Relaxed structures: BaTiO3

Shear strain was applied to BaTiO3 between [100] and [001]. The strain is the decrease of the right angle between them, in hundredths of a radian. Only the atoms relaxed in the strained cells.

BaTiO3 (P4mm), relaxed in r2SCAN (VASP):
{"group": "P4mm", "cell": {"a": 3.981, "c": 4.083}, "sites": [["Ba", "1a", 0, 0, 0.994], ["O", "1b", 0.5, 0.5, 0.0261], ["O", "2c", 0, 0.5, 0.5127], ["Ti", "1b", 0.5, 0.5, 0.4776]]}

BaTiO3 (P4mm), relaxed in SCAN (VASP):
{"group": "P4mm", "cell": {"a": 3.975, "c": 4.084}, "sites": [["Ba", "1a", 0, 0, 0.9926], ["O", "1b", 0.5, 0.5, 0.0268], ["O", "2c", 0, 0.5, 0.5134], ["Ti", "1b", 0.5, 0.5, 0.4768]]}

BaTiO3 (P4mm), +1.8% shear strain between [100] and [001], relaxed in r2SCAN (VASP):
{"group": "Pm", "cell": {"a": 3.981, "b": 3.981, "c": 4.086, "beta": 91.03}, "sites": [["Ba", "1a", 0.9953, 0, 0.006], ["O", "1a", 0.5056, 0, 0.4874], ["O", "1b", 0.0093, 0.5, 0.4869], ["O", "1b", 0.5036, 0.5, 0.9745], ["Ti", "1b", 0.4862, 0.5, 0.5222]]}

BaTiO3 (P4mm), +1.8% shear strain between [100] and [001], relaxed in HSE06 (VASP):
{"group": "Pm", "cell": {"a": 3.956, "b": 3.956, "c": 4.111, "beta": 91.03}, "sites": [["Ba", "1a", 0.9948, 0, 0.0095], ["O", "1a", 0.5065, 0, 0.4863], ["O", "1b", 0.0105, 0.5, 0.4856], ["O", "1b", 0.5032, 0.5, 0.9683], ["Ti", "1b", 0.485, 0.5, 0.5273]]}

BaTiO3 (P4mm), +3.6% shear strain between [100] and [001], relaxed in r2SCAN (VASP):
{"group": "Pm", "cell": {"a": 3.982, "b": 3.981, "c": 4.086, "beta": 92.06}, "sites": [["Ba", "1a", 0.9946, 0, 0.0062], ["O", "1a", 0.5063, 0, 0.4874], ["O", "1b", 0.0097, 0.5, 0.4862], ["O", "1b", 0.5049, 0.5, 0.9746], ["Ti", "1b", 0.4845, 0.5, 0.5226]]}

BaTiO3 (P4mm), +3.6% shear strain between [100] and [001], relaxed in HSE06 (VASP):
{"group": "Pm", "cell": {"a": 3.957, "b": 3.956, "c": 4.111, "beta": 92.06}, "sites": [["Ba", "1a", 0.9939, 0, 0.0097], ["O", "1a", 0.5073, 0, 0.4863], ["O", "1b", 0.011, 0.5, 0.4849], ["O", "1b", 0.5047, 0.5, 0.9686], ["Ti", "1b", 0.4831, 0.5, 0.5276]]}

BaTiO3 (P4mm), +5.4% shear strain between [100] and [001], relaxed in r2SCAN (VASP):
{"group": "Pm", "cell": {"a": 3.982, "b": 3.981, "c": 4.087, "beta": 93.09}, "sites": [["Ba", "1a", 0.9939, 0, 0.0065], ["O", "1a", 0.507, 0, 0.4873], ["O", "1b", 0.01, 0.5, 0.4854], ["O", "1b", 0.5061, 0.5, 0.9748], ["Ti", "1b", 0.483, 0.5, 0.523]]}

BaTiO3 (P4mm), +5.4% shear strain between [100] and [001], relaxed in SCAN (VASP):
{"group": "Pm", "cell": {"a": 3.976, "b": 3.975, "c": 4.086, "beta": 93.09}, "sites": [["Ba", "1a", 0.9941, 0, 0.0072], ["O", "1a", 0.5072, 0, 0.487], ["O", "1b", 0.0092, 0.5, 0.4853], ["O", "1b", 0.5062, 0.5, 0.9742], ["Ti", "1b", 0.4834, 0.5, 0.5233]]}

BaTiO3 (P4mm), +5.4% shear strain between [100] and [001], relaxed in HSE06 (VASP):
{"group": "Pm", "cell": {"a": 3.958, "b": 3.956, "c": 4.112, "beta": 93.09}, "sites": [["Ba", "1a", 0.9931, 0, 0.01], ["O", "1a", 0.508, 0, 0.4863], ["O", "1b", 0.0113, 0.5, 0.484], ["O", "1b", 0.5061, 0.5, 0.9688], ["Ti", "1b", 0.4815, 0.5, 0.5279]]}
